Fe2Pd (I4/mmm)

Fe2Pd was modelled from Fe2Ni (Fmmm; itself made from Fe by substitution) by replacing Ni by Pd.

How was it computed?
Structure relaxed by PBEsol in the program VASP. Also run on that structure: SCAN (GPAW). Relaxed separately: the machine-learned potential MACE-MPA-0.

Computing times, on virtual CPUs of a shared server
Method | k-points | One run
PBEsol (VASP) | 16×16×16 | not given
SCAN (GPAW) | 16×16×16 | 30 min on 8 CPUs
MACE-MPA-0 | n/a | under 1 s on 1 CPU
One run is the wall time to compute the 3-atom cell from scratch, at fixed geometry with those k-points, plus any analysis of its bands, orbitals and charges, which differs between methods.

The density of states is a broadened average over interpolated bands, and can be 20% or more from the value at the Fermi level itself. The Fermi velocity is from interpolated bands, which at times puts it 10 to 20% too low. Bulk Fe2Pd was computed with parallel spins. At its relaxed geometry under PBEsol, the lower of two antiparallel starts ends within 15 meV per magnetic atom, so the true order is left open.

Where are the atoms?
data_Fe2Pd
_symmetry_space_group_name_H-M 'I4/mmm'
_symmetry_Int_Tables_number 139
_cell_length_a 2.6
_cell_length_b 2.6
_cell_length_c 11.21
_cell_angle_alpha 90
_cell_angle_beta 90
_cell_angle_gamma 90
loop_
_atom_site_label
_atom_site_fract_x
_atom_site_fract_y
_atom_site_fract_z
Fe1 0 0 0.3298
Pd1 0 0 0

What is known of its stability?
At 0 K, MACE-MPA-0 finds no imaginary vibration in a supercell of 48 atoms. In PBEsol it is unstable against its elements.

What does the calculation predict?
Property | PBEsol | MACE-MPA-0 | SCAN
Formation energy (eV/atom) | 0.049 | 0.011 | n/a
Spin moment per atom (μB) | 1.91 | n/a | 2.07
Volume per atom (Å³) | 12.63 | 13.44 | n/a
Bulk modulus (GPa) | n/a | 144 | n/a
Density of states at E_F (states/eV per atom) | 0.82 | n/a | 0.83
Mean Fermi velocity (10⁵ m/s) | 3.5 | n/a | 3.5

It has no band gap in PBEsol, and the states at the Fermi level are mainly Fe d. The force field EAM has no result, as it relaxes the parent to another structure.